Relaxed structures: Sr2TiNbO6

Biaxial strain was applied to Sr2TiNbO6 in the (001) plane. Positive strain is tensile. The atoms and the rest of the lattice relaxed, so that the only stress is the imposed one.

Sr2TiNbO6 (P4/mmm), +0.5% biaxial strain in the (001) plane, relaxed in PBEsol (VASP):
{"group": "P4/mmm", "cell": {"a": 3.983, "c": 7.895}, "sites": [["Nb", "1d", 0.5, 0.5, 0.5], ["O", "2e", 0, 0.5, 0.5], ["O", "2f", 0, 0.5, 0], ["O", "2h", 0.5, 0.5, 0.2483], ["Sr", "2g", 0, 0, 0.2346], ["Ti", "1c", 0.5, 0.5, 0]]}

Sr2TiNbO6 (P4/mmm), +1% biaxial strain in the (001) plane, relaxed in PBEsol (VASP):
{"group": "P4/mmm", "cell": {"a": 4.003, "c": 7.876}, "sites": [["Nb", "1d", 0.5, 0.5, 0.5], ["O", "2e", 0, 0.5, 0.5], ["O", "2f", 0, 0.5, 0], ["O", "2h", 0.5, 0.5, 0.2483], ["Sr", "2g", 0, 0, 0.2346], ["Ti", "1c", 0.5, 0.5, 0]]}

Sr2TiNbO6 (P4/mmm), +1.5% biaxial strain in the (001) plane, relaxed in PBEsol (VASP):
{"group": "P4/mmm", "cell": {"a": 4.023, "c": 7.857}, "sites": [["Nb", "1d", 0.5, 0.5, 0.5], ["O", "2e", 0, 0.5, 0.5], ["O", "2f", 0, 0.5, 0], ["O", "2h", 0.5, 0.5, 0.2483], ["Sr", "2g", 0, 0, 0.2346], ["Ti", "1c", 0.5, 0.5, 0]]}

Sr2TiNbO6 (P4/mmm), +1.5% biaxial strain in the (001) plane, other dimensions held, relaxed in PBEsol (VASP):
{"group": "P4/mmm", "cell": {"a": 4.023, "c": 7.916}, "sites": [["Nb", "1d", 0.5, 0.5, 0.5], ["O", "2e", 0, 0.5, 0.5], ["O", "2f", 0, 0.5, 0], ["O", "2h", 0.5, 0.5, 0.2486], ["Sr", "2g", 0, 0, 0.2343], ["Ti", "1c", 0.5, 0.5, 0]]}
